Crystal record: Cs4AgF5 (C2/m)

This crystal was modelled from Cs4RbF5 (C2/m; itself made from CsF by substitution) by replacing Rb by Ag.

How was it computed?
We optimised the atoms and lattice with plane-wave PBE in GPAW, keeping the symmetry. We then ran the hybrid HSE06@PBE (GPAW) on the result. For comparison we relaxed it with the machine-learned potential SevenNet-l3i5.

Computing times, on virtual CPUs of a shared server
Method | k-points | One run
PBE (GPAW) | 6×6×6 | 6.7 min on 8 CPUs
HSE06@PBE (GPAW) | 4×4×4 | 28 min on 8 CPUs
SevenNet-l3i5 | n/a | under 1 s on 1 CPU
One run is the wall time to compute the 10-atom cell from scratch, at fixed geometry with those k-points, plus any analysis of its bands, orbitals and charges, which differs between methods.

An atom moved by 0.9 Å as the cell relaxed, so its bonds may not be those that it was built with.

Where are the atoms?
data_Cs4AgF5
_symmetry_space_group_name_H-M 'C2/m'
_symmetry_Int_Tables_number 12
_cell_length_a 15.131
_cell_length_b 4.433
_cell_length_c 10.546
_cell_angle_alpha 90
_cell_angle_beta 123.03
_cell_angle_gamma 90
loop_
_atom_site_label
_atom_site_fract_x
_atom_site_fract_y
_atom_site_fract_z
F1 0.6279 0 0.2246
F2 0.8651 0 0.1312
F3 0 0.5 0.5
Ag1 0 0.5 0
Cs1 0.0672 0 0.3725
Cs2 0.2704 0 0.1885

What is known of its stability?
At 0 K, SevenNet-l3i5 finds no imaginary vibration in a supercell of 80 atoms.

What does the calculation predict?
Property | Method and value
Band gap (eV) | PBE gives 3.34, HSE06@PBE gives 5.01
Formation energy (eV/atom) | PBE gives −2.270, SevenNet-l3i5 gives −2.329
Volume per atom (Å³) | PBE gives 29.66, SevenNet-l3i5 gives 30.76
Bulk modulus (GPa) | SevenNet-l3i5 gives 6

In PBE the gap is indirect; the valence edge is mainly Ag d and F p; the conduction edge is mainly Ag d, Ag s and F p. Local-orbital PBEsol in the program SIESTA has no result, as it relaxes the crystal to another structure.